Tetragonal BaPbSr2Hf4O12 from first principles

This crystal was modelled from BaSrRu2O6 (P4/mmm; itself made from SrRuO3 by substitution) by replacing Ru by Hf, then replacing 50% of the Ba by Pb in an ordered pattern.

Structure relaxed by PBE in the program Quantum ESPRESSO. Also run on that structure: the hybrid HSE06 (VASP). Relaxed separately: the machine-learned potential MACE-MPA-0.

Computing times, on virtual CPUs of a shared server
Method | k-points | One run
PBE (Quantum ESPRESSO) | 4×4×4 | 2.8 min on 8 CPUs
r2SCAN (VASP) | 4×4×4 | not given
HSE06 (VASP) | 2×2×2 | not given
MACE-MPA-0 | n/a | under 1 s on 1 CPU
One run is the wall time to compute the 20-atom cell from scratch, at fixed geometry with those k-points, plus any analysis of its bands, orbitals and charges, which differs between methods.

A machine-learned potential finds that this structure, once disturbed, distorts and gains at least 14 meV per atom. Spin-orbit coupling is left out of the properties listed below, though the crystal holds Pb.

The crystal is tetragonal (I4/mmm). Its primitive cell in POSCAR format:
BaPbSr2Hf4O12
1.0
5.8938 0 0
0 0 5.8938
-2.9469 -8.3381 -2.9469
O Sr Hf Pb Ba
12 2 4 1 1
Direct
0 0 0
0.5 0.5 0
0.8777 0.3777 0.2563
0.3785 0.8785 0.2563
0.8777 0.8785 0.2563
0.3785 0.3777 0.2563
0.75 0.75 0.5
0.25 0.25 0.5
0.1223 0.6223 0.7437
0.6215 0.1215 0.7437
0.1223 0.1215 0.7437
0.6215 0.6223 0.7437
0.2527 0.7527 0.5053
0.7473 0.2473 0.4947
0.6261 0.6261 0.2523
0.1261 0.1261 0.2523
0.8739 0.8739 0.7477
0.3739 0.3739 0.7477
0.5 0 0
0 0.5 0

Property | Method and value
Band gap (eV) | PBE gives 3.45, HSE06 gives 4.69
Formation energy (eV/atom) | PBE gives −3.150, MACE-MPA-0 gives −3.323
Volume per atom (Å³) | PBE gives 14.48, MACE-MPA-0 gives 14.40

In PBE the gap is indirect; the valence edge is mainly O p; the conduction edge is mainly Pb p.

At 0 K, MACE-MPA-0 finds it unstable, with imaginary vibration at the zone centre (down to 125i cm⁻¹).